Relaxed structures: Cd2AsI

Shear strain was applied to Cd2AsI between [0001] and [1-100]. The strain is the decrease of the right angle between them, in hundredths of a radian. Indices refer to the conventional cell of the ordered crystal (P3m1). Only the atoms relaxed in the strained cells.

Cd2AsI (P3m1), relaxed in PBE+D3(BJ) (VASP):
{"group": "P3m1", "cell": {"a": 4.502, "c": 7.561}, "sites": [["As", "1a", 0, 0, 0.4048], ["Cd", "1a", 0, 0, 0.0672], ["Cd", "1b", "1/3", "2/3", 0.4179], ["I", "1b", "1/3", "2/3", 0.8619]]}

Cd2AsI (P3m1), +1.5% shear strain between [0001] and [1-100], relaxed in PBE+D3(BJ) (VASP):
{"group": "Cm", "cell": {"a": 7.798, "b": 4.502, "c": 7.561, "beta": 90.86}, "sites": [["As", "2a", 0.3368, 0, 0.4048], ["Cd", "2a", 0.0038, 0, 0.4177], ["Cd", "2a", 0.3309, 0, 0.0673], ["I", "2a", 0.4952, 0.5, 0.8619]]}

Cd2AsI (P3m1), +3% shear strain between [0001] and [1-100], relaxed in PBE+D3(BJ) (VASP):
{"group": "Cm", "cell": {"a": 7.799, "b": 4.502, "c": 7.562, "beta": 91.72}, "sites": [["As", "2a", 0.3403, 0, 0.4049], ["Cd", "2a", 0.0077, 0, 0.4178], ["Cd", "2a", 0.3286, 0, 0.0672], ["I", "2a", 0.4901, 0.5, 0.8619]]}

Cd2AsI (P3m1), +4.5% shear strain between [0001] and [1-100], relaxed in PBE+D3(BJ) (VASP):
{"group": "Cm", "cell": {"a": 7.8, "b": 4.502, "c": 7.563, "beta": 92.58}, "sites": [["As", "2a", 0.3438, 0, 0.4051], ["Cd", "2a", 0.0116, 0, 0.4178], ["Cd", "2a", 0.3262, 0, 0.0672], ["I", "2a", 0.4851, 0.5, 0.8617]]}
